Relaxed structures: Sb2Te

Biaxial strain was applied to Sb2Te in the (0001) plane. Positive strain is tensile. The atoms and the rest of the lattice relaxed, so that the only stress is the imposed one.

Sb2Te (P-3m1), relaxed in PBE+D3(BJ) (VASP):
{"group": "P-3m1", "cell": {"a": 4.307, "c": 17.21}, "sites": [["Sb", "2c", 0, 0, 0.3461], ["Sb", "2d", "1/3", "2/3", 0.5639], ["Sb", "2d", "1/3", "2/3", 0.8874], ["Te", "1a", 0, 0, 0], ["Te", "2d", "1/3", "2/3", 0.2116]]}

Sb2Te (P-3m1), -1% biaxial strain in the (0001) plane, relaxed in PBE+D3(BJ) (VASP):
{"group": "P-3m1", "cell": {"a": 4.264, "c": 17.405}, "sites": [["Sb", "2c", 0, 0, 0.3463], ["Sb", "2d", "1/3", "2/3", 0.5637], ["Sb", "2d", "1/3", "2/3", 0.8874], ["Te", "1a", 0, 0, 0], ["Te", "2d", "1/3", "2/3", 0.2117]]}

Sb2Te (P-3m1), -0.5% biaxial strain in the (0001) plane, relaxed in PBE+D3(BJ) (VASP):
{"group": "P-3m1", "cell": {"a": 4.285, "c": 17.305}, "sites": [["Sb", "2c", 0, 0, 0.3462], ["Sb", "2d", "1/3", "2/3", 0.5638], ["Sb", "2d", "1/3", "2/3", 0.8874], ["Te", "1a", 0, 0, 0], ["Te", "2d", "1/3", "2/3", 0.2116]]}

Sb2Te (P-3m1), +0.5% biaxial strain in the (0001) plane, relaxed in PBE+D3(BJ) (VASP):
{"group": "P-3m1", "cell": {"a": 4.328, "c": 17.117}, "sites": [["Sb", "2c", 0, 0, 0.346], ["Sb", "2d", "1/3", "2/3", 0.564], ["Sb", "2d", "1/3", "2/3", 0.8873], ["Te", "1a", 0, 0, 0], ["Te", "2d", "1/3", "2/3", 0.2116]]}

Sb2Te (P-3m1), +1% biaxial strain in the (0001) plane, relaxed in PBE+D3(BJ) (VASP):
{"group": "P-3m1", "cell": {"a": 4.35, "c": 17.026}, "sites": [["Sb", "2c", 0, 0, 0.3459], ["Sb", "2d", "1/3", "2/3", 0.5641], ["Sb", "2d", "1/3", "2/3", 0.8873], ["Te", "1a", 0, 0, 0], ["Te", "2d", "1/3", "2/3", 0.2115]]}

Sb2Te (P-3m1), +1% biaxial strain in the (0001) plane, other dimensions held, relaxed in PBE+D3(BJ) (VASP):
{"group": "P-3m1", "cell": {"a": 4.35, "c": 17.21}, "sites": [["Sb", "2c", 0, 0, 0.3463], ["Sb", "2d", "1/3", "2/3", 0.5645], ["Sb", "2d", "1/3", "2/3", 0.8877], ["Te", "1a", 0, 0, 0], ["Te", "2d", "1/3", "2/3", 0.2104]]}
